Relaxed structures: WMoTe4

One point defect at a time was put into WMoTe4: Te vacancy (next to 3 W); Mo vacancy; W vacancy. The perfect cell has 24 atoms. Its lattice was held, and the atoms relaxed.

A neutral Te vacancy (next to 3 W) in WMoTe4 (P-6m2), 24-atom cell, relaxed in rev-vdW-DF2 (VASP):
{"group": "P3m1", "cell": {"a": 7.07, "c": 14.09}, "sites": [["Mo", "1a", 0, 0, 0.0002], ["Mo", "3d", 0.0003, 0.5002, 0.0015], ["Te", "1a", 0, 0, 0.6427], ["Te", "1b", "1/3", "2/3", 0.1304], ["Te", "1b", "1/3", "2/3", 0.8721], ["Te", "3d", 0.3319, 0.166, 0.13], ["Te", "3d", 0.3348, 0.1674, 0.8724], ["Te", "3d", 0.5003, 0.0006, 0.3711], ["Te", "3d", 0.5044, 0.0087, 0.6219], ["W", "1b", "1/3", "2/3", 0.498], ["W", "3d", 0.2947, 0.1474, 0.4984]]}

A neutral Mo vacancy in WMoTe4 (P-6m2), 24-atom cell, relaxed in rev-vdW-DF2 (VASP):
{"group": "P-6m2", "cell": {"a": 7.07, "c": 14.09}, "sites": [["Mo", "3j", 0.0141, 0.5071, 0], ["Te", "2g", 0, 0, 0.3704], ["Te", "2h", "1/3", "2/3", 0.1336], ["Te", "6n", 0.3262, 0.1631, 0.125], ["Te", "6n", 0.5002, 0.0003, 0.3705], ["W", "1d", "1/3", "2/3", 0.5], ["W", "3k", 0.3329, 0.1665, 0.5]]}

A neutral W vacancy in WMoTe4 (P-6m2), 24-atom cell, relaxed in rev-vdW-DF2 (VASP):
{"group": "P-6m2", "cell": {"a": 7.07, "c": 14.09}, "sites": [["Mo", "1e", "2/3", "1/3", 0], ["Mo", "3j", 0.1665, 0.3329, 0], ["Te", "2g", 0, 0, 0.1291], ["Te", "2i", "2/3", "1/3", 0.3631], ["Te", "6n", 0.0004, 0.5002, 0.1289], ["Te", "6n", 0.1637, 0.3273, 0.376], ["W", "3k", 0.5105, 0.021, 0.5]]}
